Crystal record: HgBe3S2Se2 (Cmm2)

HgBe3S2Se2 was built from HgZn3S2Se2 (Cmm2; itself made from CdZn3Se4 by substitution) by replacing Zn by Be.

The geometry is from HSE06 (our DFT code, 420 eV cutoff) under symmetry constraints. Values from r2SCAN (our DFT code) and the machine-learned potential MACE-MPA-0 follow a separate relaxation.

Computing times, on virtual CPUs of a shared Intel Xeon server
Method | k-points | One run
HSE06 (our DFT code) | 5×5×5 | 1.8 min on 2 CPUs
r2SCAN (our DFT code) | 5×5×5 | 74 s on 1 CPU
r2SCAN+D3(BJ) (GPAW) | 5×5×5 | not given
r2SCAN-L (VASP) | 5×5×5 | not given
HISS (our DFT code) | 3×3×3 | 79 s on 1 CPU
G0W0@PBEsol (VASP) | 3×3×3 | not given
evGW@r2SCAN (VASP) | 2×2×2 | not given
MACE-MPA-0 | n/a | under 1 s on 1 CPU
One run is the wall time to compute the 8-atom cell from scratch, at fixed geometry with those k-points, plus any analysis of its bands, orbitals and charges, which differs between methods. Semilocal runs correct the energies, forces and stresses of HISS (our DFT code) for a coarse k-mesh, and a single run's time leaves them out.

Spin-orbit coupling is left out of the properties listed below, though the crystal holds Hg. The formation energy's elemental references include the S8 molecule.

The crystal is orthorhombic (Cmm2). Its primitive cell in POSCAR format:
HgBe3S2Se2
1.0
3.743 -3.7157 0
3.743 3.7157 0
0 0 5.2723
S Be Se Hg
2 3 2 1
Direct
0.7237 0.7237 0.7267
0.2763 0.2763 0.7267
0.5 0 0.513
0.5 0.5 0.985
0 0.5 0.513
0.2728 0.7272 0.2756
0.7272 0.2728 0.2756
0 0 0.9843

Be has 2 S at 2.16 to 2.18 and 2 Se at 2.26 to 2.28 Å; Hg has 2 S at 2.47 and 2 Se at 2.54 Å.

At 0 K, HSE06 finds no imaginary vibration at the zone centre.

Property | HSE06 | r2SCAN | MACE-MPA-0
Band gap (eV) | 2.72 | 2.13 | n/a
Formation energy (eV/atom) | −0.757 | −0.768 | −0.626
Volume per atom (Å³) | 18.33 | 18.46 | 18.92
Bulk modulus (GPa) | n/a | n/a | 71
Harmonic-mean electron mass (m_e) | n/a | 0.197 | n/a
Shear modulus (GPa) | n/a | n/a | 34

In HSE06 the gap is direct. evGW@r2SCAN tends to overestimate gaps. The self-consistent evGW@r2SCAN in the program VASP gives a band gap of 3.28 eV.